Relaxed structures: TiNiSb

In TiNiSb, every Ti atom was replaced by Sc or Lu. Each began in the structure of TiNiSb, and the atoms and the lattice relaxed within its symmetry.

ScNiSb (F-43m), relaxed in AM05 (SIESTA):
{"group": "F-43m", "cell": {"a": 6.035}, "sites": [["Ni", "4a", 0, 0, 0], ["Sb", "4c", 0.25, 0.25, 0.25], ["Sc", "4d", 0.25, 0.25, 0.75]]}

LuNiSb (F-43m), relaxed in AM05 (SIESTA):
{"group": "F-43m", "cell": {"a": 6.174}, "sites": [["Lu", "4d", 0.25, 0.25, 0.75], ["Ni", "4a", 0, 0, 0], ["Sb", "4c", 0.25, 0.25, 0.25]]}

LuNiSb (F-43m), held on the lattice of TiNiSb, spin-polarized, relaxed in PBEsol (VASP):
{"group": "F-43m", "cell": {"a": 5.874}, "sites": [["Lu", "4d", 0.25, 0.25, 0.75], ["Ni", "4a", 0, 0, 0], ["Sb", "4c", 0.25, 0.25, 0.25]]}

LuNiSb (F-43m), held on the lattice of TiNiSb, spin-polarized, relaxed in LDA (GPAW):
{"group": "F-43m", "cell": {"a": 5.807}, "sites": [["Lu", "4d", 0.25, 0.25, 0.75], ["Ni", "4a", 0, 0, 0], ["Sb", "4c", 0.25, 0.25, 0.25]]}

LuNiSb (F-43m), held on the lattice of TiNiSb, spin-polarized, relaxed in AM05 (SIESTA):
{"group": "F-43m", "cell": {"a": 5.879}, "sites": [["Lu", "4d", 0.25, 0.25, 0.75], ["Ni", "4a", 0, 0, 0], ["Sb", "4c", 0.25, 0.25, 0.25]]}
